Zn2GeSiN4 (I-42m)

Zn2GeSiN4 was modelled from Zn2GeSiAs4 (I-42m) by replacing As by N.

Structure relaxed by r2SCAN in our DFT code. Relaxed separately: the hybrid HSE06 (our DFT code).

Computing times, on virtual CPUs of a shared AMD EPYC server
Method | k-points | One run
r2SCAN (our DFT code) | 7×7×7 | 31 s on 1 CPU
r2SCAN+SOC (our DFT code) | 7×7×7 | 60 s on 1 CPU
TM (VASP) | 7×7×7 | not given
HISS+SOC (our DFT code) | 4×4×4 | 2.4 min on 2 CPUs
HSE06 (our DFT code) | 7×7×7 | 41 s on 4 CPUs
One run is the wall time to compute the 8-atom cell from scratch, at fixed geometry with those k-points, plus any analysis of its bands, orbitals and charges, which differs between methods.

For the thermal conductivity, force constants were fitted to randomly displaced supercells, with k-meshes of their own, for the phonons' Boltzmann equation with three-phonon, four-phonon and isotope scattering. The crystal is perfect, ordered and at its 0 K volume, and conduction and scattering by electrons are left out. With r2SCAN or PBEsol, half of about 90 measured crystals came within a fifth and nine in ten within a factor of 2, not counting the softest and most anharmonic, for which no value is given. A random alloy can conduct several times less than an ordered one, and tens of times less if its masses differ widely. A learned potential lacks long-range dipole forces, and is typically 10 to 25% from DFT.

data_Zn2GeSiN4
_symmetry_space_group_name_H-M 'I-42m'
_symmetry_Int_Tables_number 121
_cell_length_a 4.309
_cell_length_b 4.309
_cell_length_c 9.227
_cell_angle_alpha 90
_cell_angle_beta 90
_cell_angle_gamma 90
loop_
_atom_site_label
_atom_site_fract_x
_atom_site_fract_y
_atom_site_fract_z
Si1 0 0 0.5
Zn1 0 0.5 0.25
Ge1 0 0 0
N1 0.2617 0.2617 0.1081

Band gap (eV): r2SCAN gives 2.23, HSE06 gives 3.22
Formation energy (eV/atom): r2SCAN gives −0.577, HSE06 gives −0.488
Volume per atom (Å³): r2SCAN gives 10.71, HSE06 gives 10.72
Mean lattice thermal conductivity at 300 K (W/(m K)): r2SCAN gives 58.5

In r2SCAN the gap is indirect; the valence edge is mainly N p; the conduction edge is mainly N s and Zn s. The hybrid HISS+SOC in our DFT code disagrees on the band gap, giving 4.16 eV.

At 0 K, r2SCAN finds no imaginary vibration at the zone centre.